Crystal record: LaSc3GaN5 (R3m)

This crystal was built from YSc3GaN5 (R3m; itself made from ScN by substitution) by replacing Y by La.

Method
The DFT code relaxed the cell in r2SCAN, with the DFT code's soft PAW datasets, plane waves to 500 eV, Gaussian smearing of 0.1 eV. That geometry also served for the hybrid HSE06.

Computing times, on virtual CPUs of a shared AMD EPYC server
Method | k-points | One run
r2SCAN | 12×12×12 | 3.5 min on 1 CPU
HSE06 | 7×7×7 | 62 s on 6 CPUs
One run is the wall time to compute the 10-atom cell from scratch, at fixed geometry with those k-points, plus any analysis of its bands, orbitals and charges, which differs between methods.

For the thermal conductivity, force constants were fitted to randomly displaced supercells, with k-meshes of their own, for the phonons' Boltzmann equation with three-phonon, four-phonon and isotope scattering. The crystal is perfect, ordered and at its 0 K volume, and conduction and scattering by electrons are left out. With r2SCAN or PBEsol, half of about 90 measured crystals came within a fifth and nine in ten within a factor of 2, not counting the softest and most anharmonic, for which no value is given. Heat that tunnels between modes is added, by Wigner's formula. Where vibrations are sensitive to thermal motion, as here, PBEsol has typically come out a sixth too low. A random alloy can conduct several times less than an ordered one, and tens of times less if its masses differ widely. A learned potential lacks long-range dipole forces, and is typically 10 to 25% from DFT.

Structure
Trigonal, R3m (No. 160, hexagonal axes), with a = 3.260 Å, c = 39.788 Å
N 3a (0, 0, 0.3057), 3a (0, 0, 0.8896), 3a (0, 0, 0.4982), 3a (0, 0, 0.1012), 3a (0, 0, 0.7033)
Sc 3a (0, 0, 0.0051), 3a (0, 0, 0.8011), 3a (0, 0, 0.4030)
Ga 3a (0, 0, 0.1951)
La 3a (0, 0, 0.5977)

Properties
Method | Band gap (eV) | Formation energy (eV/atom) | Volume per atom (Å³) | Mean lattice thermal conductivity at 300 K (W/(m K))
r2SCAN | 0.39 | −1.511 | 12.20 | 2.05
HSE06 | 0.82 | n/a | n/a | n/a

In r2SCAN the gap is indirect; the valence edge is mainly N p; the conduction edge is mainly La d and Sc d. With a new fit of force constants to other supercells, with denser k-meshes, and a denser mesh of phonons, r2SCAN gives a mean lattice thermal conductivity at 300 K of 2.23 W/(m K). PBEsol in a DFT program disagrees on the band gap, giving 0.04 eV.

Stability
At 0 K, r2SCAN finds no imaginary vibration at the zone centre.